Computed properties of HgZn4S4Se (Imm2)

HgZn4S4Se was built from MgZn4S4Se (Imm2; itself made from Zn5S4Se by substitution) by replacing Mg by Hg.

Our DFT code relaxed the cell in r2SCAN, with our DFT code's soft PAW datasets, plane waves to 500 eV, Gaussian smearing of 0.02 eV. That geometry also served for the hybrid HSE06 (our DFT code).

Computing times, on virtual CPUs of a shared AMD EPYC server
Method | k-points | One run
r2SCAN (our DFT code) | 7×7×7 | 3 min on 1 CPU
r2SCAN+rVV10 (our DFT code) | 7×7×7 | 2.1 min on 6 CPUs
HSE06 (our DFT code) | 4×4×4 | 1.8 min on 2 CPUs
HISS+SOC (our DFT code) | 4×4×4 | 5.2 min on 8 CPUs
One run is the wall time to compute the 10-atom cell from scratch, at fixed geometry with those k-points, plus any analysis of its bands, orbitals and charges, which differs between methods.

Spin-orbit coupling is left out of the properties listed below, though the crystal holds Hg. The formation energy's elemental references include the S8 molecule. For the thermal conductivity, force constants were fitted to randomly displaced supercells, with k-meshes of their own, for the phonons' Boltzmann equation with three-phonon, four-phonon and isotope scattering. The crystal is perfect, ordered and at its 0 K volume, and conduction and scattering by electrons are left out. With r2SCAN or PBEsol, half of about 90 measured crystals came within a fifth and nine in ten within a factor of 2, not counting the softest and most anharmonic, for which no value is given. Heat that tunnels between modes is added, by Wigner's formula. A random alloy can conduct several times less than an ordered one, and tens of times less if its masses differ widely. A learned potential lacks long-range dipole forces, and is typically 10 to 25% from DFT.

data_HgZn4S4Se
_symmetry_space_group_name_H-M 'Imm2'
_symmetry_Int_Tables_number 44
_cell_length_a 3.907
_cell_length_b 3.907
_cell_length_c 27.984
_cell_angle_alpha 90
_cell_angle_beta 90
_cell_angle_gamma 90
loop_
_atom_site_label
_atom_site_fract_x
_atom_site_fract_y
_atom_site_fract_z
Hg1 0 0 0.9022
S1 0.5 0 0.3436
S2 0 0.5 0.4606
S3 0 0.5 0.0534
S4 0.5 0 0.1468
Zn1 0 0 0.6935
Zn2 0 0 0.2975
Zn3 0 0 0.5067
Zn4 0 0 0.1001
Se1 0 0.5 0.2455

Property | r2SCAN | HSE06
Band gap (eV) | 1.51 | 2.13
Formation energy (eV/atom) | −0.801 | n/a
Volume per atom (Å³) | 21.36 | n/a
Mean lattice thermal conductivity at 300 K (W/(m K)) | 3.1 | n/a

In r2SCAN the gap is direct; the valence edge is mainly S p and Se p; the conduction edge is mainly Zn s, Hg s and S s. optPBE-vdW typically makes a semiconductor's gap 1.0 eV too narrow. OptPBE-vdW in the program VASP disagrees on the band gap, giving 0.92 eV.

At 0 K, r2SCAN finds no imaginary vibration at the zone centre.